Relaxed structures: In7GaP2As6

In In7GaP2As6, every In atom was replaced by Al or Sb. Each began in the structure of In7GaP2As6, and the atoms and the lattice relaxed within its symmetry.

Al7GaP2As6 (Pmm2), relaxed in PBEsol (VASP):
{"group": "Pmm2", "cell": {"a": 3.978, "b": 7.957, "c": 11.245}, "sites": [["Al", "1c", 0.5, 0, 0.248], ["Al", "1d", 0.5, 0.5, 0.2563], ["Al", "1d", 0.5, 0.5, 0.7566], ["Al", "2g", 0, 0.2564, 0.498], ["Al", "2g", 0, 0.2567, 0.9976], ["As", "1a", 0, 0, 0.3753], ["As", "1a", 0, 0, 0.8749], ["As", "2h", 0.5, 0.2538, 0.1249], ["As", "2h", 0.5, 0.2541, 0.6251], ["Ga", "1c", 0.5, 0, 0.7477], ["P", "1b", 0, 0.5, 0.375], ["P", "1b", 0, 0.5, 0.8748]]}

Sb7GaP2As6 (Pmm2), unstable to distortion according to a learned potential, relaxed in r2SCAN (VASP):
{"group": "Pmm2", "cell": {"a": 3.895, "b": 7.898, "c": 14.993}, "sites": [["As", "1a", 0, 0, 0.3104], ["As", "1a", 0, 0, 0.8176], ["As", "2h", 0.5, 0.2668, 0.6309], ["As", "2h", 0.5, 0.3286, 0.1105], ["Ga", "1c", 0.5, 0, 0.7218], ["P", "1b", 0, 0.5, 0.4285], ["P", "1b", 0, 0.5, 0.9085], ["Sb", "1c", 0.5, 0, 0.1956], ["Sb", "1d", 0.5, 0.5, 0.3176], ["Sb", "1d", 0.5, 0.5, 0.7954], ["Sb", "2g", 0, 0.2093, 0.513], ["Sb", "2g", 0, 0.2197, 0.9979]]}

Sb7GaP2As6 (Pmm2), unstable to distortion according to a learned potential, relaxed in PBEsol (VASP):
{"group": "Pmm2", "cell": {"a": 3.917, "b": 7.811, "c": 14.318}, "sites": [["As", "1a", 0, 0, 0.3238], ["As", "1a", 0, 0, 0.8249], ["As", "2h", 0.5, 0.2706, 0.6326], ["As", "2h", 0.5, 0.3248, 0.1168], ["Ga", "1c", 0.5, 0, 0.7233], ["P", "1b", 0, 0.5, 0.419], ["P", "1b", 0, 0.5, 0.9091], ["Sb", "1c", 0.5, 0, 0.2], ["Sb", "1d", 0.5, 0.5, 0.3019], ["Sb", "1d", 0.5, 0.5, 0.7906], ["Sb", "2g", 0, 0.2028, 0.5073], ["Sb", "2g", 0, 0.2053, 0.997]]}

Sb7GaP2As6 (Pmm2), held on the lattice of In7GaP2As6, relaxed in r2SCAN (VASP):
{"group": "Pmm2", "cell": {"a": 4.244, "b": 8.492, "c": 12.005}, "sites": [["As", "1a", 0, 0, 0.2864], ["As", "1a", 0, 0, 0.9307], ["As", "2h", 0.5, 0.18, 0.6508], ["As", "2h", 0.5, 0.3425, 0.1287], ["Ga", "1c", 0.5, 0, 0.816], ["P", "1b", 0, 0.5, 0.4811], ["P", "1b", 0, 0.5, 0.7937], ["Sb", "1c", 0.5, 0, 0.151], ["Sb", "1d", 0.5, 0.5, 0.3493], ["Sb", "1d", 0.5, 0.5, 0.6635], ["Sb", "2g", 0, 0.1792, 0.5057], ["Sb", "2g", 0, 0.325, 0.979]]}

Sb7GaP2As6 (Pmm2), held on the lattice of In7GaP2As6, relaxed in PBEsol (VASP):
{"group": "Pmm2", "cell": {"a": 4.233, "b": 8.473, "c": 11.966}, "sites": [["As", "1a", 0, 0, 0.2853], ["As", "1a", 0, 0, 0.9373], ["As", "2h", 0.5, 0.175, 0.6484], ["As", "2h", 0.5, 0.3423, 0.1309], ["Ga", "1c", 0.5, 0, 0.8208], ["P", "1b", 0, 0.5, 0.4828], ["P", "1b", 0, 0.5, 0.7942], ["Sb", "1c", 0.5, 0, 0.1465], ["Sb", "1d", 0.5, 0.5, 0.3499], ["Sb", "1d", 0.5, 0.5, 0.6614], ["Sb", "2g", 0, 0.18, 0.5013], ["Sb", "2g", 0, 0.3244, 0.9803]]}
